Relaxed structures: La2YLuO6

One point defect at a time was put into La2YLuO6: O vacancy (next to 3 La and 1 Y); Lu-on-La antisite (site 1 of 2). The perfect cell has 30 atoms. Its lattice was held, and the atoms relaxed.

La2YLuO6 (P3m1), relaxed in PBE (CP2K):
{"group": "P3m1", "cell": {"a": 3.806, "c": 12.091}, "sites": [["La", "1b", "1/3", "2/3", 0.1164], ["La", "1b", "1/3", "2/3", 0.6116], ["Lu", "1c", "2/3", "1/3", 0.3667], ["O", "1a", 0, 0, 0.0017], ["O", "1a", 0, 0, 0.4975], ["O", "1b", "1/3", "2/3", 0.3359], ["O", "1b", "1/3", "2/3", 0.8331], ["O", "1c", "2/3", "1/3", 0.1875], ["O", "1c", "2/3", "1/3", 0.6828], ["Y", "1c", "2/3", "1/3", 0.8667]]}

A neutral O vacancy (next to 3 La and 1 Y) in La2YLuO6 (P3m1), 30-atom cell, relaxed in PBEsol (VASP):
{"group": "P31m", "cell": {"a": 6.519, "c": 11.783}, "sites": [["La", "3c", 0, 0.6662, 0.386], ["La", "3c", 0, 0.6676, 0.8832], ["Lu", "1a", 0, 0, 0.6289], ["Lu", "2b", "1/3", "2/3", 0.6308], ["O", "1a", 0, 0, 0.8115], ["O", "2b", "1/3", "2/3", 0.3184], ["O", "2b", "1/3", "2/3", 0.8131], ["O", "3c", 0, 0.3306, 0.5006], ["O", "3c", 0, 0.3487, 0.002], ["O", "3c", 0, 0.6658, 0.663], ["O", "3c", 0, 0.6725, 0.1735], ["Y", "1a", 0, 0, 0.1287], ["Y", "2b", "1/3", "2/3", 0.1317]]}

A neutral O vacancy (next to 3 La and 1 Y) in La2YLuO6 (P3m1), 30-atom cell, relaxed in PBE (CP2K):
{"group": "P31m", "cell": {"a": 6.592, "c": 12.091}, "sites": [["La", "3c", 0, 0.3327, 0.117], ["La", "3c", 0, 0.333, 0.6141], ["Lu", "1a", 0, 0, 0.3706], ["Lu", "2b", "1/3", "2/3", 0.3669], ["O", "1a", 0, 0, 0.1891], ["O", "2b", "1/3", "2/3", 0.1876], ["O", "2b", "1/3", "2/3", 0.6828], ["O", "3c", 0, 0.3278, 0.8277], ["O", "3c", 0, 0.3351, 0.3368], ["O", "3c", 0, 0.653, 0.9992], ["O", "3c", 0, 0.6734, 0.4989], ["Y", "1a", 0, 0, 0.8686], ["Y", "2b", "1/3", "2/3", 0.8669]]}

A neutral Lu-on-La antisite (site 1 of 2) in La2YLuO6 (P3m1), 30-atom cell, relaxed in PBEsol (VASP):
{"group": "P31m", "cell": {"a": 6.519, "c": 11.783}, "sites": [["La", "1a", 0, 0, 0.8853], ["La", "2b", "1/3", "2/3", 0.391], ["La", "2b", "1/3", "2/3", 0.8815], ["Lu", "1a", 0, 0, 0.3806], ["Lu", "3c", 0, 0.3169, 0.6264], ["O", "1a", 0, 0, 0.1744], ["O", "1a", 0, 0, 0.681], ["O", "2b", "1/3", "2/3", 0.1736], ["O", "2b", "1/3", "2/3", 0.6472], ["O", "3c", 0, 0.3265, 0.323], ["O", "3c", 0, 0.3381, 0.8116], ["O", "3c", 0, 0.6672, 0.0013], ["O", "3c", 0, 0.7102, 0.4994], ["Y", "3c", 0, 0.3328, 0.1357]]}
